Monoclinic LaYSbSe from first principles

This crystal was modelled from La2SbSe (R-3m) by replacing 50% of the La by Y in an ordered pattern.

How was it computed?
Our DFT code relaxed the cell in r2SCAN, with our DFT code's soft PAW datasets, plane waves to 500 eV, Gaussian smearing of 0.1 eV. A copy was also relaxed with the hybrid HSE06 (our DFT code) and PBEsol (our DFT code).

Computing times, on virtual CPUs of a shared AMD EPYC server
Method | k-points | One run
r2SCAN (our DFT code) | 9×5×5 | 2.2 min on 1 CPU
PBEsol (our DFT code) | 9×5×5 | 2 min on 1 CPU
MS-PBEl (VASP) | 9×5×5 | not given
r2SCAN+SOC (our DFT code) | 9×5×5 | 93 s on 4 CPUs
HSE06 (our DFT code) | 7×4×4 | 84 s on 4 CPUs
HISS (our DFT code) | 7×4×4 | 86 s on 4 CPUs
One run is the wall time to compute the 8-atom cell from scratch, at fixed geometry with those k-points, plus any analysis of its bands, orbitals and charges, which differs between methods.

HSE06 tends to make a metal's bands too wide and its moments too large, so a GGA is often nearer to measurement. The density of states is a broadened average over interpolated bands, and can be 20% or more from the value at the Fermi level itself.

Where are the atoms?
data_LaYSbSe
_symmetry_space_group_name_H-M 'P2/m'
_symmetry_Int_Tables_number 10
_cell_length_a 7.527
_cell_length_b 4.386
_cell_length_c 7.594
_cell_angle_alpha 90
_cell_angle_beta 109.61
_cell_angle_gamma 90
loop_
_atom_site_label
_atom_site_fract_x
_atom_site_fract_y
_atom_site_fract_z
Se1 0.5 0.5 0
Se2 0.5 0 0.5
Sb1 0 0 0
Sb2 0 0.5 0.5
La1 0.7361 0 0.2462
Y1 0.2529 0.5 0.252

What does the calculation predict?
Formation energy (eV/atom): r2SCAN gives −1.778, HSE06 gives −1.749, PBEsol gives −1.556
Volume per atom (Å³): r2SCAN gives 29.52, HSE06 gives 29.16, PBEsol gives 28.25
Bulk modulus (GPa): HSE06 gives 67, PBEsol gives 69
Density of states within 0.4 eV of E_F (states/eV per atom): r2SCAN gives 0.42, HSE06 gives 0.36, PBEsol gives 0.42
Shear modulus (GPa): HSE06 gives 38, PBEsol gives 37

It has no band gap in r2SCAN, and the states at the Fermi level are mainly Y d and La d. It has none in HSE06 or HISS either.

What is known of its stability?
At 0 K, r2SCAN finds no imaginary vibration at the zone centre. Its r2SCAN energy of mixing from La2SbSe and Y2SbSe in the R-3m structure is +37 meV/atom.